Computed properties of BaAu2Al2 (P4/nmm)

This crystal was built from BaAu2Ga2 (P4/nmm) by replacing Ga by Al.

Method
r2SCAN: meta-GGA DFT (VASP), gave the structure
PBEsol: plane-wave DFT (VASP), relaxed for itself
MACE-MPA-0: machine-learned potential, relaxed for itself
OFR2: meta-GGA DFT (VASP), at the r2SCAN geometry

Computing times, on virtual CPUs of a shared Intel Xeon server
Method | k-points | One run
r2SCAN (VASP) | 7×7×3 | 5.9 min on 1 CPU
PBEsol (VASP) | 7×7×3 | 2.7 min on 1 CPU
OFR2 (VASP) | 7×7×3 | 7.8 min on 1 CPU
rSCAN (VASP) | 7×7×3 | 3 min on 2 CPUs
MACE-MPA-0 | n/a | under 1 s on 1 CPU
One run is the wall time to compute the 10-atom cell from scratch, at fixed geometry with those k-points, plus any analysis of its bands, orbitals and charges, which differs between methods.

Optical values are for the mean permittivity over polarisations, from direct transitions, broadened by 0.1 eV or more, and lack excitons, local fields and phonons. They have a k-mesh of their own (10×10×4), which can leave them a few per cent off. Free electrons have Gaussian fillings of 0.2 eV here, and an assumed damping of 0.1 eV. In tests on known metals, the reflectance of orange or red light was typically 5 points off, but up to 30 in coloured ones such as copper and gold. In tests on known crystals, the index and extinction at 193 nm were typically 0.1 off, and at times 0.6. OFR2 is an orbital-free form of r2SCAN, made for metals, which takes the density's Laplacian in place of the kinetic energy density. The density of states is a broadened average over interpolated bands, and can be 20% or more from the value at the Fermi level itself.

Properties
Property | Method and value
Formation energy (eV/atom) | r2SCAN gives −0.650, PBEsol gives −0.618, MACE-MPA-0 gives −0.598
Volume per atom (Å³) | r2SCAN gives 22.67, PBEsol gives 22.03, MACE-MPA-0 gives 23.31
Reflectance at 589 nm (%) | r2SCAN gives 64.9, PBEsol gives 66.0, OFR2 gives 66.7
Refractive index at 589 nm | r2SCAN gives 2.12, PBEsol gives 1.90, OFR2 gives 1.90
Extinction coefficient at 193 nm | r2SCAN gives 1.74, PBEsol gives 1.73, OFR2 gives 1.72
Bulk modulus (GPa) | MACE-MPA-0 gives 61
Density of states within 0.4 eV of E_F (states/eV per atom) | r2SCAN gives 0.54, PBEsol gives 0.58, OFR2 gives 0.57

It has no band gap in r2SCAN, and the states at the Fermi level are mainly Au p, Al p and Au d.

Stability
At 0 K, MACE-MPA-0 finds no imaginary vibration in a supercell of 40 atoms.

Structure
The crystal is tetragonal (P4/nmm). Its primitive cell in POSCAR format:
BaAu2Al2
1.0
4.6175 0 0
0 4.6175 0
0 0 10.6334
Al Ba Au
4 2 4
Direct
0 0 0.5
0.5 0.5 0.5
0.5 0 0.8804
0 0.5 0.1196
0.5 0 0.2507
0 0.5 0.7493
0 0 0
0.5 0.5 0
0.5 0 0.6246
0 0.5 0.3754